Computed properties of Hf4SbAs2P (P-6m2)

The starting structure is a calculated one from the Open Quantum Materials Database.

Structure relaxed by r2SCAN in our DFT code. Relaxed separately: PBEsol (our DFT code) and the machine-learned potential MACE-MPA-0.

Computing times, on virtual CPUs of a shared AMD EPYC server
Method | k-points | One run
r2SCAN (our DFT code) | 12×12×3 | 87 s on 1 CPU
r2SCAN (VASP) | 12×12×3 | not given
PBEsol (our DFT code) | 12×12×3 | 65 s on 1 CPU
r2SCAN+rVV10 (our DFT code) | 12×12×3 | 66 s on 1 CPU
HSE06 (our DFT code) | 11×11×3 | 45 s on 12 CPUs
MACE-MPA-0 | n/a | under 1 s on 1 CPU
One run is the wall time to compute the 8-atom cell from scratch, at fixed geometry with those k-points, plus any analysis of its bands, orbitals and charges, which differs between methods.

The formation energy's elemental references include orthorhombic P. The density of states is a broadened average over interpolated bands, and can be 20% or more from the value at the Fermi level itself.

Property | r2SCAN | PBEsol | MACE-MPA-0
Formation energy (eV/atom) | −1.066 | −0.988 | −0.914
Volume per atom (Å³) | 20.28 | 19.77 | 20.29
Bulk modulus (GPa) | n/a | 133 | 122
Density of states at E_F (states/eV per atom) | 0.24 | 0.23 | n/a
Shear modulus (GPa) | n/a | 69 | 62
Debye temperature from elasticity (K) | n/a | 312 | 296
Highest phonon at Γ (cm⁻¹) | n/a | 312 | 277

It has no band gap in r2SCAN, and the states at the Fermi level are mainly Hf d. It has none in HSE06 either.

At 0 K, PBEsol finds no imaginary vibration at the zone centre.

The crystal is hexagonal (P-6m2). Its primitive cell in POSCAR format:
Hf4SbAs2P
1.0
3.8071 0 0
-1.9036 3.2971 0
0 0 12.9244
P As Sb Hf
1 2 1 4
Direct
0.3333 0.6667 0.5
0.6667 0.3333 0.2609
0.6667 0.3333 0.7391
0 0 0
0 0 0.3764
0 0 0.6236
0.3333 0.6667 0.1481
0.3333 0.6667 0.8519